Relaxed structures from a DFT study of Ce on Al's site in Al2O3 (R-3c)

They can include metastable forms and reference structures, such as a clean host or a free molecule. Learned potentials proposed many of the starting structures, and made any amorphous part.

A periodic cell (Al31CeO48, charge +1), relaxed in r2SCAN:
80
Lattice="-4.7595 -8.2436 0 -9.5189 0 0 -4.7595 -2.7479 -8.6638" pbc="T T T"
Al -9.531 -8.138 -8.47
Al -11.793 -4.164 -8.471
Al -7.222 -4.194 -8.472
Al -14.275 -8.247 -8.422
O -13.426 -9.593 -7.561
O -8.432 -9.288 -7.594
O -11.156 -8.399 -7.568
O -15.864 -8.307 -7.562
O -13.535 -6.839 -7.561
O -8.762 -6.711 -7.603
O -10.943 -5.544 -7.604
O -6.182 -5.469 -7.566
O -13.338 -4.541 -7.596
O -8.84 -4.238 -7.603
O -6.777 -2.663 -7.595
O -11.207 -2.625 -7.568
Ce -4.748 -2.754 -7.174
Al -11.879 -6.885 -6.734
Al -7.133 -6.853 -6.733
Al -9.536 -2.758 -6.733
Al -9.516 -5.498 -6.261
Al -11.998 -9.588 -6.209
Al -16.576 -9.548 -6.212
Al -14.251 -5.602 -6.212
O -14.979 -9.727 -5.38
O -10.328 -9.702 -5.37
O -12.642 -8.117 -5.379
O -7.857 -8.114 -5.39
O -15.204 -6.896 -5.38
O -10.433 -6.878 -5.421
O -12.608 -5.63 -5.39
O -7.862 -5.605 -5.42
O -5.472 -4.101 -5.369
O -10.251 -4.015 -5.421
O -8.082 -2.755 -5.39
O -12.747 -2.694 -5.368
Al -9.523 -8.236 -4.573
Al -11.883 -4.125 -4.573
Al -7.142 -4.136 -4.572
Al -14.275 -8.246 -4.535
Al -11.894 -6.865 -4.078
Al -7.142 -6.877 -4.077
Al -9.509 -2.755 -4.077
Al -4.755 -2.751 -4.133
O -8.798 -6.981 -3.253
O -11.158 -5.376 -3.254
O -8.59 -4.137 -3.253
O -3.819 -4.107 -3.271
O -6.397 -2.884 -3.272
O -4.051 -1.261 -3.272
O -11 -8.235 -3.218
O -6.21 -8.247 -3.215
O -13.548 -6.986 -3.216
O -6.402 -5.415 -3.218
O -11.143 -2.842 -3.217
O -8.788 -1.26 -3.217
Al -9.515 -5.499 -2.418
Al -4.727 -5.476 -2.437
Al -7.13 -1.413 -2.438
Al -2.411 -1.363 -2.438
Al -9.534 -8.238 -1.951
Al -11.879 -4.111 -1.951
Al -7.132 -4.145 -1.952
Al -14.275 -8.246 -1.917
O -7.892 -8.37 -1.13
O -10.241 -6.756 -1.09
O -12.812 -5.469 -1.131
O -8.066 -5.496 -1.091
O -10.241 -4.244 -1.09
O -5.481 -4.236 -1.104
O -7.841 -2.659 -1.132
O -3.108 -2.638 -1.104
O -5.678 -1.38 -1.104
O -12.669 -8.341 -0.971
O -5.479 -6.811 -0.968
O -10.399 -1.346 -0.968
Al -7.218 -6.871 -0.259
Al -11.856 -6.802 -0.257
Al -9.473 -2.82 -0.257
Al -4.756 -2.751 -0.255

A periodic cell (Al31CeO48, charge -1, atomic moments summing to 1.6 μB), relaxed in r2SCAN:
80
Lattice="-4.7595 -8.2436 0 -9.5189 0 0 -4.7595 -2.7479 -8.6638" pbc="T T T"
Al -14.276 -8.246 -8.428
Al -9.53 -8.149 -8.439
Al -11.8 -4.161 -8.442
Al -7.214 -4.186 -8.44
O -13.458 -9.564 -7.555
O -8.37 -9.217 -7.606
O -11.179 -8.361 -7.575
O -15.826 -8.295 -7.556
O -13.544 -6.879 -7.554
O -8.763 -6.699 -7.595
O -10.932 -5.549 -7.595
O -6.202 -5.507 -7.575
O -13.301 -4.634 -7.607
O -8.851 -4.245 -7.594
O -11.164 -2.623 -7.576
O -6.872 -2.648 -7.606
Ce -4.759 -2.754 -7.317
Al -11.903 -6.878 -6.737
Al -7.126 -6.875 -6.736
Al -9.517 -2.741 -6.736
Al -9.516 -5.498 -6.261
Al -16.619 -9.58 -6.225
Al -11.948 -9.609 -6.224
Al -14.259 -5.548 -6.225
O -14.996 -9.725 -5.374
O -12.635 -8.131 -5.375
O -7.848 -8.107 -5.38
O -15.195 -6.884 -5.374
O -10.431 -6.875 -5.414
O -12.607 -5.64 -5.38
O -7.865 -5.605 -5.414
O -10.25 -4.017 -5.415
O -8.092 -2.751 -5.379
O -10.343 -9.684 -5.325
O -5.48 -4.123 -5.324
O -12.728 -2.693 -5.33
Al -9.526 -8.253 -4.578
Al -11.896 -4.113 -4.579
Al -7.126 -4.13 -4.577
Al -14.275 -8.246 -4.545
Al -4.757 -2.751 -4.208
Al -11.895 -6.868 -4.081
Al -7.139 -6.875 -4.081
Al -9.513 -2.752 -4.081
O -8.802 -6.977 -3.26
O -11.153 -5.374 -3.261
O -8.591 -4.141 -3.261
O -3.817 -4.103 -3.262
O -6.397 -2.886 -3.261
O -4.052 -1.26 -3.263
O -11.003 -8.224 -3.201
O -6.21 -8.246 -3.216
O -13.549 -6.986 -3.216
O -6.41 -5.424 -3.2
O -11.132 -2.843 -3.2
O -8.789 -1.259 -3.217
Al -9.515 -5.498 -2.417
Al -4.725 -5.473 -2.427
Al -7.129 -1.415 -2.427
Al -2.413 -1.362 -2.427
Al -9.54 -8.244 -1.956
Al -11.88 -4.103 -1.955
Al -7.124 -4.148 -1.955
Al -14.274 -8.246 -1.902
O -7.905 -8.366 -1.151
O -12.802 -5.46 -1.151
O -7.838 -2.672 -1.153
O -10.244 -6.752 -1.099
O -8.066 -5.504 -1.099
O -10.236 -4.242 -1.099
O -5.475 -4.235 -1.094
O -3.112 -2.634 -1.094
O -5.677 -1.386 -1.094
O -12.643 -8.346 -0.992
O -5.487 -6.789 -0.99
O -10.413 -1.365 -0.989
Al -7.229 -6.882 -0.237
Al -11.856 -6.787 -0.238
Al -9.458 -2.828 -0.237
Al -4.755 -2.752 -0.244

A periodic cell (Al31CeO48, atomic moments summing to 0.9 μB), relaxed in r2SCAN:
80
Lattice="-4.7595 -8.2436 0 -9.5189 0 0 -4.7595 -2.7479 -8.6638" pbc="T T T"
Al -9.522 -8.139 -8.461
Al -11.796 -4.172 -8.463
Al -7.225 -4.184 -8.462
Al -14.274 -8.247 -8.429
O -13.45 -9.579 -7.561
O -8.385 -9.225 -7.604
O -11.159 -8.39 -7.575
O -15.84 -8.294 -7.563
O -13.534 -6.866 -7.562
O -8.757 -6.697 -7.606
O -10.935 -5.555 -7.606
O -6.186 -5.474 -7.573
O -13.306 -4.616 -7.606
O -8.854 -4.239 -7.606
O -6.854 -2.654 -7.605
O -11.201 -2.627 -7.574
Ce -4.756 -2.743 -7.263
Al -11.886 -6.891 -6.738
Al -7.124 -6.856 -6.739
Al -9.536 -2.749 -6.738
Al -9.515 -5.498 -6.265
Al -16.604 -9.558 -6.219
Al -11.975 -9.606 -6.219
Al -14.247 -5.576 -6.219
O -14.991 -9.725 -5.381
O -12.638 -8.127 -5.381
O -7.851 -8.103 -5.386
O -15.198 -6.889 -5.381
O -10.43 -6.877 -5.421
O -12.603 -5.639 -5.386
O -7.862 -5.602 -5.422
O -5.475 -4.117 -5.351
O -10.253 -4.017 -5.422
O -8.092 -2.754 -5.386
O -12.732 -2.692 -5.351
O -10.339 -9.689 -5.35
Al -9.525 -8.246 -4.582
Al -11.891 -4.117 -4.581
Al -7.131 -4.132 -4.581
Al -14.275 -8.247 -4.547
Al -4.755 -2.75 -4.185
Al -11.894 -6.865 -4.083
Al -7.142 -6.875 -4.083
Al -9.51 -2.755 -4.083
O -8.801 -6.977 -3.26
O -11.154 -5.375 -3.26
O -8.59 -4.141 -3.26
O -3.818 -4.103 -3.273
O -6.395 -2.887 -3.273
O -4.054 -1.26 -3.273
O -11.005 -8.23 -3.211
O -6.21 -8.247 -3.219
O -13.548 -6.986 -3.219
O -6.403 -5.422 -3.212
O -11.136 -2.839 -3.211
O -8.788 -1.26 -3.219
Al -9.515 -5.499 -2.421
Al -4.723 -5.472 -2.438
Al -7.128 -1.418 -2.439
Al -2.415 -1.361 -2.438
Al -9.54 -8.239 -1.961
Al -11.877 -4.105 -1.961
Al -7.128 -4.149 -1.961
Al -14.275 -8.245 -1.919
O -7.902 -8.368 -1.149
O -10.245 -6.754 -1.097
O -12.806 -5.461 -1.149
O -8.064 -5.501 -1.098
O -10.239 -4.243 -1.098
O -5.477 -4.237 -1.105
O -7.838 -2.668 -1.15
O -3.109 -2.634 -1.105
O -5.68 -1.382 -1.106
O -12.666 -8.345 -0.975
O -5.478 -6.807 -0.974
O -10.401 -1.348 -0.973
Al -9.463 -2.827 -0.25
Al -4.756 -2.75 -0.256
Al -7.226 -6.879 -0.249
Al -11.858 -6.791 -0.248

A periodic cell (Al31CeO48, charge +2, atomic moments summing to 0.9 μB), relaxed in r2SCAN:
80
Lattice="-4.7595 -8.2436 0 -9.5189 0 0 -4.7595 -2.7479 -8.6638" pbc="T T T"
Al -14.285 -8.258 -8.464
Al -9.542 -8.127 -8.478
Al -11.77 -4.169 -8.49
Al -7.221 -4.182 -8.477
O -13.425 -9.583 -7.569
O -8.452 -9.287 -7.586
O -11.162 -8.383 -7.574
O -15.873 -8.306 -7.561
O -8.763 -6.705 -7.609
O -10.939 -5.54 -7.605
O -6.173 -5.466 -7.572
O -13.325 -4.604 -7.587
O -8.834 -4.224 -7.606
O -11.221 -2.624 -7.569
O -6.748 -2.633 -7.598
O -13.533 -6.835 -7.539
Ce -4.73 -2.779 -7.183
Al -11.852 -6.883 -6.717
Al -7.145 -6.844 -6.731
Al -9.538 -2.754 -6.729
Al -9.51 -5.491 -6.261
Al -11.992 -9.584 -6.224
Al -16.573 -9.547 -6.198
Al -14.266 -5.618 -6.18
O -14.977 -9.727 -5.384
O -10.317 -9.71 -5.39
O -12.641 -8.117 -5.386
O -7.857 -8.112 -5.394
O -15.209 -6.909 -5.38
O -10.428 -6.875 -5.419
O -12.609 -5.635 -5.39
O -7.859 -5.602 -5.425
O -5.466 -4.097 -5.383
O -10.252 -4.011 -5.425
O -12.754 -2.702 -5.383
O -8.077 -2.75 -5.401
Al -9.512 -8.23 -4.576
Al -11.879 -4.131 -4.571
Al -7.147 -4.132 -4.579
Al -14.274 -8.252 -4.529
Al -11.896 -6.865 -4.073
Al -7.14 -6.878 -4.075
Al -9.51 -2.752 -4.08
Al -4.752 -2.755 -4.127
O -8.796 -6.982 -3.255
O -11.159 -5.377 -3.257
O -8.59 -4.133 -3.26
O -3.819 -4.109 -3.277
O -6.398 -2.884 -3.282
O -4.052 -1.261 -3.281
O -11 -8.244 -3.231
O -6.21 -8.25 -3.215
O -13.546 -6.989 -3.215
O -6.401 -5.412 -3.227
O -11.144 -2.841 -3.221
O -8.788 -1.26 -3.216
Al -7.13 -1.422 -2.454
Al -9.515 -5.498 -2.439
Al -4.729 -5.475 -2.442
Al -2.416 -1.363 -2.449
Al -9.529 -8.24 -1.958
Al -11.886 -4.112 -1.956
Al -7.13 -4.145 -1.96
Al -14.279 -8.239 -1.923
O -7.888 -8.366 -1.129
O -10.249 -6.762 -1.099
O -12.816 -5.47 -1.129
O -8.072 -5.49 -1.096
O -10.248 -4.25 -1.093
O -5.482 -4.229 -1.111
O -7.85 -2.66 -1.13
O -3.102 -2.632 -1.108
O -5.676 -1.381 -1.115
O -5.476 -6.802 -0.974
O -10.396 -1.331 -0.958
O -12.685 -8.351 -0.949
Al -7.207 -6.859 -0.276
Al -11.866 -6.812 -0.277
Al -9.507 -2.813 -0.302
Al -4.747 -2.75 -0.263

A periodic cell (Al75CeO114, charge +1), relaxed in r2SCAN:
190
Lattice="7.1392 9.6176 4.3319 11.8987 -1.3739 -4.3319 -4.7595 10.9915 -4.3319" pbc="T T T"
O 8.066 7.827 -7.595
O 5.118 9.707 -7.595
O 8.221 11.319 -7.595
Ce 7.139 9.617 -7.146
Al 7.153 6.763 -6.206
Al 4.654 11.031 -6.206
Al 9.599 11.059 -6.207
O 8.793 4.221 -5.403
O 6.204 5.459 -5.395
O 10.977 5.498 -5.421
O 8.802 6.736 -5.395
O 4.028 6.755 -5.418
O 1.649 8.35 -5.421
O 6.418 8.273 -5.368
O 11.169 8.356 -5.418
O 3.808 9.614 -5.396
O 8.659 9.668 -5.368
O 1.634 10.881 -5.403
O 6.329 10.911 -5.368
O 11.203 10.889 -5.395
O 4.001 12.505 -5.395
O 8.798 12.501 -5.396
O 6.211 13.74 -5.418
O 10.981 13.75 -5.403
O 8.782 15.003 -5.421
Al 7.142 4.106 -4.554
Al 11.904 4.162 -4.577
Al 0.028 8.215 -4.577
Al 4.747 8.23 -4.555
Al 9.532 8.242 -4.556
Al 2.36 12.367 -4.554
Al 7.129 12.38 -4.556
Al 11.906 12.379 -4.554
Al 9.476 16.474 -4.577
Al 11.875 1.495 -4.134
Al 4.756 5.486 -4.081
Al 9.513 5.493 -4.083
Al -2.268 9.574 -4.134
Al 2.375 9.621 -4.083
Al 7.136 9.617 -4.106
Al 11.903 9.622 -4.081
Al 4.748 13.744 -4.081
Al 9.519 13.738 -4.083
Al 11.8 17.782 -4.135
O 12.631 2.917 -3.26
O 10.436 4.12 -3.252
O 3.108 5.387 -3.251
O 12.621 5.404 -3.257
O 0.745 6.973 -3.257
O -1.414 8.208 -3.26
O 12.813 8.244 -3.251
O 0.725 9.508 -3.252
O 5.487 15.221 -3.251
O 10.247 15.224 -3.253
O 8.042 16.475 -3.257
O 10.191 17.727 -3.26
O 7.974 0.054 -3.225
O 10.246 1.233 -3.231
O 7.863 2.861 -3.243
O 5.679 4.118 -3.238
O 7.862 5.385 -3.242
O 5.479 6.969 -3.233
O 10.244 6.981 -3.247
O 3.299 8.244 -3.247
O 8.062 8.249 -3.248
O 5.488 9.5 -3.248
O 10.258 9.506 -3.233
O -1.679 11.116 -3.232
O 3.108 11.104 -3.242
O 7.858 11.103 -3.248
O 12.627 11.105 -3.239
O 0.922 12.366 -3.243
O 5.672 12.377 -3.233
O 10.438 12.363 -3.242
O 3.102 13.629 -3.238
O 7.865 13.627 -3.247
O 12.623 13.625 -3.243
O -1.565 13.673 -3.225
O 14.998 15.125 -3.225
O 12.841 16.503 -3.231
Al 4.75 2.757 -2.402
Al 9.513 2.758 -2.397
Al 14.284 2.772 -2.409
Al -2.366 6.849 -2.408
Al 2.384 6.874 -2.409
Al 7.136 6.874 -2.404
Al 11.888 6.873 -2.409
Al 0.007 10.988 -2.397
Al 4.76 10.989 -2.404
Al 9.511 10.989 -2.404
Al 14.269 10.981 -2.402
Al 2.388 15.113 -2.402
Al 7.136 15.104 -2.409
Al 11.888 15.106 -2.397
Al 9.489 19.231 -2.408
Al 4.757 0.007 -1.93
Al 2.39 4.146 -1.942
Al 7.134 4.129 -1.916
Al 11.89 4.13 -1.929
Al 0.007 8.243 -1.929
Al 4.761 8.244 -1.921
Al 9.513 8.248 -1.921
Al 14.247 8.243 -1.942
Al 2.384 12.364 -1.916
Al 7.133 12.361 -1.921
Al 11.89 12.36 -1.916
Al 16.648 12.362 -1.931
Al 0.003 16.482 -1.931
Al 4.771 16.463 -1.942
Al 9.51 16.478 -1.929
O 4.039 1.493 -1.082
O 1.457 2.781 -1.123
O 6.215 2.752 -1.074
O -0.733 4.023 -1.089
O 4.032 4.02 -1.085
O 8.785 4.016 -1.081
O 1.652 5.618 -1.089
O 6.408 5.615 -1.074
O 11.16 5.607 -1.091
O 15.915 5.599 -1.09
O 3.838 6.875 -1.079
O 8.592 6.877 -1.077
O 13.341 6.867 -1.089
O 1.651 8.137 -1.091
O 6.409 8.135 -1.072
O 11.16 8.133 -1.079
O 15.895 8.118 -1.123
O 4.035 9.726 -1.077
O 8.783 9.729 -1.072
O 13.535 9.728 -1.085
O 1.461 10.989 -1.081
O 6.216 10.988 -1.072
O 10.966 10.988 -1.074
O 15.72 10.997 -1.082
O 4.034 12.249 -1.074
O 8.781 12.248 -1.077
O 13.542 12.252 -1.074
O 1.652 13.848 -1.074
O 6.41 13.845 -1.079
O 11.162 13.846 -1.082
O 3.841 15.104 -1.085
O 8.597 15.107 -1.091
O 1.649 16.362 -1.082
O 6.415 16.366 -1.089
O 4.055 17.953 -1.123
O 6.225 19.229 -1.089
Al 2.426 1.45 -0.251
Al 16.563 9.623 -0.252
Al 2.418 17.78 -0.251
Al 4.757 5.504 -0.243
Al 9.514 5.497 -0.248
Al 2.379 9.617 -0.248
Al 7.136 9.617 -0.241
Al 11.887 9.614 -0.243
Al 4.764 13.734 -0.243
Al 9.515 13.737 -0.248
Al 4.797 2.774 0.247
Al 2.375 6.874 0.232
Al 7.139 6.868 0.244
Al 11.892 6.866 0.232
Al 4.754 10.989 0.244
Al 9.515 10.995 0.244
Al 14.232 11.013 0.246
Al 2.379 15.065 0.247
Al 7.141 15.112 0.232
O 5.505 4.255 1.085
O 3.308 5.511 1.082
O 8.062 5.494 1.082
O 10.252 6.748 1.068
O 5.496 6.779 1.106
O 3.094 8.353 1.068
O 7.862 8.359 1.108
O 12.606 8.355 1.082
O 5.683 9.618 1.108
O 10.415 9.616 1.106
O 3.101 10.877 1.082
O 7.862 10.876 1.108
O 12.595 10.885 1.086
O 5.498 12.457 1.106
O 10.244 12.481 1.081
O 3.308 13.711 1.085
O 8.063 13.75 1.068
O 5.494 14.986 1.082
Al 9.52 8.211 1.902
Al 4.726 8.255 1.902
Al 7.162 12.385 1.902
Al 7.136 9.617 2.404
O 6.251 8.272 3.364
O 8.744 9.525 3.363
O 6.412 11.056 3.364

A periodic cell (Al75CeO114, atomic moments summing to 0.9 μB), relaxed in r2SCAN:
190
Lattice="7.1392 9.6176 4.3319 11.8987 -1.3739 -4.3319 -4.7595 10.9915 -4.3319" pbc="T T T"
O 8.094 7.748 -7.603
O 5.036 9.722 -7.604
O 8.276 11.382 -7.604
Ce 7.14 9.605 -7.248
Al 7.155 6.79 -6.212
Al 4.676 11.015 -6.211
Al 9.577 11.046 -6.211
O 8.796 4.214 -5.4
O 6.204 5.462 -5.401
O 10.982 5.495 -5.424
O 8.807 6.728 -5.39
O 4.023 6.752 -5.418
O 1.643 8.348 -5.423
O 11.174 8.354 -5.418
O 3.798 9.615 -5.391
O 1.627 10.882 -5.4
O 11.202 10.888 -5.4
O 4.003 12.503 -5.4
O 8.802 12.509 -5.391
O 6.211 13.746 -5.418
O 10.985 13.756 -5.401
O 8.783 15.009 -5.424
O 6.412 8.258 -5.347
O 8.675 9.671 -5.347
O 6.32 10.923 -5.348
Al 7.143 4.113 -4.561
Al 11.906 4.164 -4.576
Al 0.028 8.213 -4.576
Al 4.758 8.23 -4.562
Al 9.526 8.251 -4.562
Al 2.365 12.363 -4.56
Al 7.124 12.37 -4.561
Al 11.9 12.376 -4.56
Al 9.474 16.474 -4.576
Al 7.136 9.617 -4.155
Al 11.887 1.492 -4.122
Al 4.758 5.491 -4.085
Al 9.514 5.497 -4.088
Al -2.277 9.565 -4.121
Al 2.378 9.617 -4.088
Al 11.899 9.62 -4.084
Al 4.751 13.741 -4.084
Al 9.515 13.737 -4.088
Al 11.797 17.793 -4.122
O 12.633 2.933 -3.262
O 10.435 4.125 -3.251
O 3.108 5.387 -3.252
O 12.623 5.412 -3.26
O 0.751 6.967 -3.26
O -1.401 8.198 -3.262
O 12.814 8.244 -3.252
O 0.73 9.506 -3.251
O 5.486 15.22 -3.252
O 10.243 15.221 -3.251
O 8.034 16.471 -3.26
O 10.175 17.72 -3.262
O 7.939 0.081 -3.22
O 10.243 1.246 -3.237
O 7.859 2.871 -3.245
O 5.678 4.12 -3.241
O 7.862 5.389 -3.244
O 5.473 6.963 -3.222
O 10.245 6.981 -3.246
O 3.299 8.243 -3.246
O 8.066 8.251 -3.244
O 5.488 9.496 -3.244
O 10.266 9.504 -3.222
O -1.665 11.112 -3.238
O 3.111 11.102 -3.244
O 7.855 11.105 -3.244
O 12.625 11.103 -3.241
O 0.932 12.364 -3.245
O 5.669 12.384 -3.222
O 10.434 12.36 -3.244
O 3.104 13.628 -3.241
O 7.864 13.628 -3.247
O 12.617 13.616 -3.245
O -1.524 13.689 -3.22
O 14.993 15.081 -3.22
O 12.831 16.492 -3.238
Al 4.748 2.76 -2.404
Al 9.512 2.754 -2.402
Al 14.29 2.764 -2.411
Al -2.376 6.849 -2.411
Al 2.387 6.875 -2.41
Al 7.137 6.881 -2.409
Al 11.885 6.875 -2.41
Al 0.004 10.991 -2.402
Al 4.766 10.984 -2.409
Al 9.505 10.986 -2.409
Al 14.268 10.977 -2.403
Al 2.392 15.114 -2.403
Al 7.136 15.101 -2.41
Al 11.892 15.106 -2.402
Al 9.494 19.239 -2.411
Al 4.753 0.008 -1.928
Al 2.393 4.149 -1.946
Al 7.136 4.134 -1.921
Al 11.893 4.131 -1.932
Al 0.006 8.241 -1.932
Al 4.763 8.245 -1.926
Al 9.51 8.249 -1.926
Al 14.244 8.244 -1.946
Al 2.387 12.359 -1.921
Al 7.134 12.358 -1.926
Al 11.885 12.359 -1.921
Al 16.649 12.358 -1.928
Al 0.006 16.486 -1.928
Al 4.772 16.46 -1.945
Al 9.509 16.48 -1.932
O 4.042 1.499 -1.085
O 1.467 2.788 -1.138
O 6.22 2.755 -1.077
O -0.73 4.025 -1.087
O 4.039 4.026 -1.091
O 8.786 4.016 -1.083
O 1.656 5.621 -1.09
O 6.41 5.616 -1.074
O 11.16 5.607 -1.093
O 15.912 5.601 -1.088
O 3.838 6.876 -1.078
O 8.592 6.877 -1.077
O 13.337 6.869 -1.09
O 1.651 8.137 -1.093
O 6.409 8.135 -1.069
O 11.158 8.132 -1.078
O 15.885 8.122 -1.138
O 4.034 9.726 -1.077
O 8.783 9.729 -1.069
O 13.526 9.731 -1.091
O 1.46 10.989 -1.083
O 6.215 10.988 -1.069
O 10.964 10.989 -1.074
O 15.714 10.996 -1.085
O 4.034 12.247 -1.074
O 8.781 12.249 -1.077
O 13.537 12.255 -1.077
O 1.652 13.842 -1.077
O 6.411 13.843 -1.078
O 11.162 13.847 -1.083
O 3.843 15.094 -1.091
O 8.597 15.107 -1.094
O 1.653 16.357 -1.084
O 6.415 16.361 -1.09
O 4.056 17.942 -1.138
O 6.226 19.226 -1.087
Al 9.515 5.498 -0.251
Al 2.379 9.616 -0.251
Al 9.514 13.738 -0.251
Al 2.432 1.461 -0.24
Al 4.76 5.509 -0.241
Al 7.136 9.617 -0.24
Al 11.882 9.613 -0.241
Al 16.551 9.62 -0.24
Al 4.767 13.73 -0.241
Al 2.426 17.771 -0.239
Al 4.812 2.777 0.246
Al 2.377 6.875 0.232
Al 7.139 6.869 0.243
Al 11.89 6.867 0.232
Al 4.755 10.989 0.243
Al 9.514 10.993 0.243
Al 14.221 11.025 0.246
Al 2.374 15.05 0.246
Al 7.141 15.11 0.232
O 5.515 4.261 1.081
O 3.311 5.512 1.082
O 8.064 5.492 1.076
O 10.252 6.749 1.066
O 5.496 6.781 1.108
O 3.094 8.353 1.066
O 7.862 8.358 1.106
O 12.604 8.357 1.082
O 5.683 9.618 1.107
O 10.412 9.615 1.108
O 3.099 10.876 1.076
O 7.863 10.875 1.106
O 12.584 10.891 1.082
O 5.5 12.455 1.108
O 10.245 12.483 1.076
O 3.309 13.699 1.081
O 8.062 13.75 1.066
O 5.494 14.982 1.083
Al 9.517 8.211 1.912
Al 4.728 8.258 1.912
Al 7.163 12.382 1.912
Al 7.136 9.616 2.407
O 6.245 8.266 3.353
O 8.752 9.522 3.353
O 6.411 11.064 3.354

A periodic cell (Al31CeO48, charge +2, net moment 1 μB), relaxed in HSE06:
80
Lattice="-4.7595 -8.2436 0 -9.5189 0 0 -4.7595 -2.7479 -8.6638" pbc="T T T"
Al -14.308 -8.282 -8.498
Al -9.534 -8.136 -8.471
Al -11.773 -4.185 -8.495
Al -7.236 -4.176 -8.474
O -13.418 -9.558 -7.571
O -8.459 -9.326 -7.585
O -11.152 -8.383 -7.564
O -15.858 -8.307 -7.572
O -8.761 -6.709 -7.607
O -10.93 -5.539 -7.601
O -6.172 -5.472 -7.584
O -13.348 -4.7 -7.619
O -8.836 -4.223 -7.603
O -11.222 -2.637 -7.57
O -6.727 -2.643 -7.596
O -13.493 -6.828 -7.464
Ce -4.726 -2.794 -7.168
Al -11.788 -6.878 -6.676
Al -7.136 -6.849 -6.748
Al -9.538 -2.746 -6.735
Al -9.492 -5.479 -6.26
Al -11.98 -9.581 -6.214
Al -16.579 -9.548 -6.208
Al -14.272 -5.599 -6.133
O -14.98 -9.727 -5.39
O -10.302 -9.716 -5.407
O -12.637 -8.106 -5.388
O -7.854 -8.112 -5.402
O -15.206 -6.909 -5.379
O -10.412 -6.865 -5.407
O -12.599 -5.626 -5.374
O -7.847 -5.603 -5.429
O -5.467 -4.082 -5.39
O -10.246 -4.007 -5.422
O -12.764 -2.713 -5.401
O -8.079 -2.746 -5.406
Al -9.516 -8.246 -4.583
Al -11.875 -4.118 -4.569
Al -7.146 -4.129 -4.579
Al -14.275 -8.256 -4.534
Al -11.895 -6.858 -4.052
Al -7.145 -6.875 -4.08
Al -9.511 -2.753 -4.088
Al -4.755 -2.747 -4.131
O -8.799 -6.986 -3.259
O -8.589 -4.134 -3.266
O -3.82 -4.103 -3.272
O -6.399 -2.885 -3.287
O -4.05 -1.259 -3.282
O -11.003 -8.241 -3.222
O -6.211 -8.244 -3.222
O -13.55 -6.984 -3.214
O -11.159 -5.367 -3.249
O -6.404 -5.411 -3.224
O -11.145 -2.838 -3.218
O -8.792 -1.255 -3.225
Al -9.511 -5.501 -2.455
Al -7.134 -1.423 -2.46
Al -4.734 -5.47 -2.433
Al -2.418 -1.354 -2.449
Al -9.537 -8.242 -1.958
Al -11.896 -4.114 -1.956
Al -7.131 -4.147 -1.962
Al -14.281 -8.223 -1.932
O -7.899 -8.363 -1.122
O -10.259 -6.762 -1.102
O -12.818 -5.472 -1.123
O -8.081 -5.485 -1.086
O -10.241 -4.245 -1.088
O -5.484 -4.232 -1.107
O -7.858 -2.668 -1.145
O -3.103 -2.63 -1.107
O -5.683 -1.392 -1.117
O -5.48 -6.799 -0.973
O -10.415 -1.304 -0.978
O -12.702 -8.364 -0.935
Al -9.548 -2.762 -0.37
Al -7.207 -6.858 -0.266
Al -11.878 -6.819 -0.259
Al -4.745 -2.756 -0.26

A periodic cell (Al31CeO48, charge +1), relaxed in HSE06:
80
Lattice="-4.7595 -8.2436 0 -9.5189 0 0 -4.7595 -2.7479 -8.6638" pbc="T T T"
Al -9.533 -8.137 -8.471
Al -11.791 -4.163 -8.472
Al -7.222 -4.195 -8.472
Al -14.276 -8.246 -8.42
O -13.423 -9.592 -7.56
O -8.444 -9.304 -7.594
O -11.157 -8.399 -7.566
O -15.866 -8.31 -7.56
O -13.536 -6.836 -7.559
O -8.764 -6.712 -7.602
O -10.944 -5.541 -7.602
O -6.182 -5.47 -7.565
O -13.345 -4.525 -7.594
O -8.838 -4.239 -7.601
O -6.758 -2.666 -7.595
O -11.206 -2.623 -7.567
Ce -4.747 -2.754 -7.163
Al -11.879 -6.885 -6.735
Al -7.133 -6.852 -6.734
Al -9.535 -2.758 -6.734
Al -9.516 -5.499 -6.259
Al -16.576 -9.551 -6.209
Al -11.997 -9.587 -6.208
Al -14.254 -5.603 -6.208
O -14.978 -9.728 -5.379
O -10.321 -9.708 -5.381
O -12.642 -8.116 -5.379
O -7.857 -8.113 -5.392
O -15.206 -6.897 -5.379
O -10.436 -6.878 -5.421
O -12.608 -5.63 -5.392
O -7.861 -5.607 -5.421
O -5.47 -4.092 -5.382
O -10.25 -4.013 -5.421
O -8.081 -2.756 -5.392
O -12.757 -2.698 -5.381
Al -9.525 -8.24 -4.576
Al -11.885 -4.12 -4.576
Al -7.137 -4.137 -4.575
Al -14.275 -8.247 -4.535
Al -11.894 -6.863 -4.077
Al -7.144 -6.876 -4.077
Al -9.508 -2.756 -4.077
Al -4.756 -2.751 -4.136
O -8.801 -6.982 -3.255
O -11.158 -5.372 -3.256
O -8.587 -4.138 -3.256
O -3.819 -4.106 -3.272
O -6.397 -2.884 -3.272
O -4.051 -1.26 -3.272
O -10.999 -8.236 -3.218
O -6.209 -8.247 -3.216
O -13.549 -6.986 -3.216
O -6.402 -5.414 -3.217
O -11.144 -2.842 -3.217
O -8.788 -1.259 -3.217
Al -9.515 -5.498 -2.417
Al -4.726 -5.476 -2.438
Al -7.131 -1.414 -2.438
Al -2.411 -1.362 -2.438
Al -9.535 -8.238 -1.951
Al -11.878 -4.112 -1.951
Al -7.133 -4.145 -1.952
Al -14.274 -8.247 -1.917
O -7.892 -8.373 -1.128
O -10.242 -6.756 -1.09
O -12.814 -5.468 -1.129
O -8.064 -5.498 -1.09
O -10.24 -4.242 -1.089
O -5.48 -4.236 -1.104
O -7.839 -2.658 -1.13
O -3.109 -2.637 -1.104
O -5.679 -1.381 -1.104
O -12.672 -8.342 -0.966
O -5.476 -6.815 -0.964
O -10.398 -1.343 -0.963
Al -7.216 -6.874 -0.256
Al -11.858 -6.803 -0.256
Al -9.472 -2.818 -0.255
Al -4.756 -2.751 -0.253
